Triclinic Zr2SO3I4 from first principles

This crystal was derived from ZrS2I2 (P-1) by replacing 75% of the S by O in an ordered pattern.

Method
We optimised the atoms and lattice with plane-wave HSE06+D3 in VASP. For comparison we relaxed it with r2SCAN+D3(BJ) (VASP) and the machine-learned potential SevenNet-l3i5+D3(BJ).

Computing times, on virtual CPUs of a shared Intel Xeon server
Method | k-points | One run
HSE06+D3 (VASP) | 2×2×2 | 6.1 min on 6 CPUs
r2SCAN+D3(BJ) (VASP) | 4×4×4 | 7.5 min on 2 CPUs
PBE0 (VASP) | 3×2×2 | 4.3 min on 8 CPUs
SevenNet-l3i5+D3(BJ) | n/a | under 1 s on 1 CPU
One run is the wall time to compute the 10-atom cell from scratch, at fixed geometry with those k-points, plus any analysis of its bands, orbitals and charges, which differs between methods. Semilocal runs correct the energies, forces and stresses of HSE06+D3 (VASP) for a coarse k-mesh, and a single run's time leaves them out.

Spin-orbit coupling is left out of the properties listed below, though the crystal holds I. The formation energy's elemental references include the I2 molecule and the S8 molecule. HSE06+D3 (VASP): In tests on layered crystals, this functional mostly had a layer's own lattice within 1%, but put the layers 2 to 3% too far apart. The HSE06+D3 k-mesh is coarse, which can put its gap about 0.1 eV off.

Structure
The crystal is triclinic (P1). Its primitive cell in fractional coordinates:
a, b, c = 6.82, 6.881, 7.462 Å; α, β, γ = 67.99°, 71.26°, 63.83°
O 0.0536 0.0584 0.7883
O 0.9477 0.9418 0.2098
O 0.7903 0.1507 0.1092
S 0.2673 0.8134 0.8499
Zr 0.13 0.1376 0.0041
Zr 0.8603 0.8686 0.0032
I 0.061 0.4055 0.261
I 0.9024 0.5975 0.7572
I 0.4543 0.8078 0.2682
I 0.5333 0.2189 0.7489

Stability
At 0 K, SevenNet-l3i5+D3(BJ) finds no imaginary vibration in a supercell of 80 atoms. Its HSE06+D3 energy of mixing from ZrS2I2 and ZrO2I2 in the P-1 structure is −35 meV/atom.

Properties
Property | Method and value
Band gap (eV) | HSE06+D3 gives 3.09, r2SCAN+D3(BJ) gives 2.35
Formation energy (eV/atom) | r2SCAN+D3(BJ) gives −1.592, SevenNet-l3i5+D3(BJ) gives −1.389
Volume per atom (Å³) | HSE06+D3 gives 28.62, r2SCAN+D3(BJ) gives 27.86, SevenNet-l3i5+D3(BJ) gives 27.84
Bulk modulus (GPa) | SevenNet-l3i5+D3(BJ) gives 19

In HSE06+D3 the gap is indirect; the valence edge is mainly I p.